Trigonal Pb2GeSn from first principles

Pb2GeSn was derived from Si2GeSn (P3m1; itself made from Si by substitution) by replacing Si by Pb.

VASP relaxed the cell in PBE, with PBE PAW potentials (Ge_d, Sn_d, Pb_d), a 500 eV cutoff, Gaussian smearing of 0.1 eV. A copy was also relaxed with the machine-learned potential SevenNet-l3i5.

Computing times, on virtual CPUs of a shared server
Method | k-points | One run
PBE (VASP) | 10×10×5 | 81 s on 2 CPUs
LAK (VASP) | 10×10×5 | 5.9 min on 4 CPUs
SevenNet-l3i5 | n/a | under 1 s on 1 CPU
One run is the wall time to compute the 4-atom cell from scratch, at fixed geometry with those k-points, plus any analysis of its bands, orbitals and charges, which differs between methods.

The cell's proportions changed by 31% as it relaxed. A machine-learned potential finds that this structure, once disturbed, distorts and gains at least 57 meV per atom. Relaxed with PBE (GPAW) in place of PBE (VASP), this cell has proportions that differ by 3%, so its geometry is uncertain. The density of states is a broadened average over interpolated bands, and can be 20% or more from the value at the Fermi level itself. The Fermi velocity is from interpolated bands, which at times puts it 10 to 20% too low.

Property | Method and value
Formation energy (eV/atom) | PBE gives 0.260, SevenNet-l3i5 gives 0.162
Volume per atom (Å³) | PBE gives 35.39, SevenNet-l3i5 gives 35.03
Bulk modulus (GPa) | SevenNet-l3i5 gives 42
Density of states at E_F (states/eV per atom) | PBE gives 0.59
Mean Fermi velocity (10⁵ m/s) | PBE gives 6.3

It has no band gap in PBE.

At 0 K, SevenNet-l3i5 finds a vibration that is very soft or unstable. In PBE it is unstable against its elements.

{"space_group": "P3m1 (No. 156)", "abc_angstrom": [4.219, 4.219, 9.184], "angles": [90, 90, 120], "sites": [["Pb", "1b", 0.3333, 0.6667, 0.3727], ["Pb", "1c", 0.6667, 0.3333, 0.6134], ["Ge", "1b", 0.3333, 0.6667, 0.062], ["Sn", "1c", 0.6667, 0.3333, 0.9519]]}